Crystal record: TiRuPdGa (I-4m2)

This crystal was modelled from ZrRuPdGa (I-4m2) by replacing Zr by Ti.

Method
We optimised the atoms and lattice with plane-wave r2SCAN in our DFT code, keeping the symmetry. For comparison we relaxed it with the hybrid HSE06 (our DFT code).

Computing times, on virtual CPUs of a shared AMD EPYC server
Method | k-points | One run
r2SCAN (our DFT code) | 11×11×11 | 57 s on 1 CPU
rSCAN (VASP) | 11×11×11 | not given
TM (VASP) | 11×11×11 | not given
HSE06 (our DFT code) | 9×9×9 | 51 s on 4 CPUs
One run is the wall time to compute the 4-atom cell from scratch, at fixed geometry with those k-points, plus any analysis of its bands, orbitals and charges, which differs between methods.

The plasma energy is the unscreened one, from the bands' slopes on the Fermi surface, which was sampled on a fine grid of its own, and not on the k-mesh. It is not the plasmon's energy, which is shifted by transitions between bands. Among metals that have been measured, Drude fits to optical data mostly come within 10% of such values for simple and noble metals. They are up to about 40% lower for transition metals and their compounds, and lower still for strongly correlated ones. The mean over directions is a root mean square, and can be far from the value in any one direction: here the values in the basal plane and along c differ by a factor of up to 5.4. In so anisotropic a metal, the value for the direction that conducts least is rough, and can be off twofold or more. The resistivity is only the part that phonons cause in a perfect, ordered crystal, by the Boltzmann equation with harmonic phonons and no thermal expansion. In tests, half of 74 compounds measured 1.1 to 2 times r2SCAN's value, or 1.2 to 2.1 times PBEsol's, in part from their defects. A quarter measured more, carbides often several times as much, and a few about a third less than was computed. The mean over directions is the inverse of the mean conductivity, and is near a polycrystal's value. HSE06 tends to make a metal's bands too wide and its moments too large, so a GGA is often nearer to measurement.

Properties
Method | Formation energy (eV/atom) | Volume per atom (Å³) | Resistivity from phonons at 300 K (mean over directions), in μΩ cm | Drude plasma energy (mean over directions), in eV
r2SCAN | −0.691 | 14.31 | 24.4 | 4.40
HSE06 | −0.823 | 14.22 | n/a | n/a

It has no band gap in r2SCAN, and the states at the Fermi level are mainly Ti d and Ru d. It has none in HSE06 either.

Stability
At 0 K, r2SCAN finds no imaginary vibration in a supercell of 256 atoms.

Structure
The crystal is tetragonal, I-4m2 (No. 119), with a = 4.118 Å, c = 6.752 Å. Its sites are Ga 2b (0, 0, 1/2); Ti 2a (0, 0, 0); Ru 2d (1/2, 0, 1/4); Pd 2c (0, 1/2, 1/4).